Computed properties of Cs2PbCdBr3Cl3 (Cmmm)

This crystal was modelled from Cs2PbCdCl6 (P4/mmm; itself made from CsPbCl3 by substitution) by replacing 50% of the Cl by Br in an ordered pattern.

How was it computed?
VASP relaxed the cell in PBE, with PBE PAW potentials (Cl, Br, Cd, Cs_sv, Pb_d), a 450 eV cutoff, Gaussian smearing of 0.02 eV. That geometry also served for the hybrid HSE06@PBE (GPAW). A copy was also relaxed with the machine-learned potential PET-OMat-S.

Computing times, on virtual CPUs of a shared server
Method | k-points | One run
PBE (VASP) | 3×3×5 | not given
r2SCAN (VASP) | 3×3×5 | not given
HSE06@PBE (GPAW) | 2×2×3 | 1.7 min on 4 CPUs
PET-OMat-S | n/a | under 1 s on 1 CPU
One run is the wall time to compute the 10-atom cell from scratch, at fixed geometry with those k-points, plus any analysis of its bands, orbitals and charges, which differs between methods.

A machine-learned potential finds that this structure, once disturbed, distorts and gains at least 16 meV per atom. The HSE06@PBE k-mesh misses a band edge, which was reached by a step of 0.33 eV along the PBE bands. Spin-orbit coupling is left out of the properties listed below, though the crystal holds Pb. The formation energy's elemental references include the Br2 molecule.

Where are the atoms?
The crystal is orthorhombic (Cmmm). Its primitive cell in fractional coordinates:
a, b, c = 7.953, 7.953, 5.803 Å; α, β, γ = 90°, 90°, 93.08°
Cl 0.762 0.762 0.5
Cl 0 0 0
Cl 0.238 0.238 0.5
Br 0.2399 0.7601 0.5
Br 0.7601 0.2399 0.5
Br 0.5 0.5 0
Cd 0 0 0.5
Cs 0 0.5 0
Cs 0.5 0 0
Pb 0.5 0.5 0.5

What is known of its stability?
At 0 K, PET-OMat-S finds it unstable, with imaginary vibration at the zone centre (down to 80i cm⁻¹).

What does the calculation predict?
Property | Method and value
Band gap (eV) | PBE gives 1.69, HSE06@PBE gives 2.48
Formation energy (eV/atom) | PBE gives −1.432, PET-OMat-S gives −1.527
Volume per atom (Å³) | PBE gives 36.65, PET-OMat-S gives 36.73
Harmonic-mean electron mass (m_e) | PBE gives 0.348

In PBE the gap is indirect; the valence edge is mainly Br p and Pb s; the conduction edge is mainly Cd s and Pb p.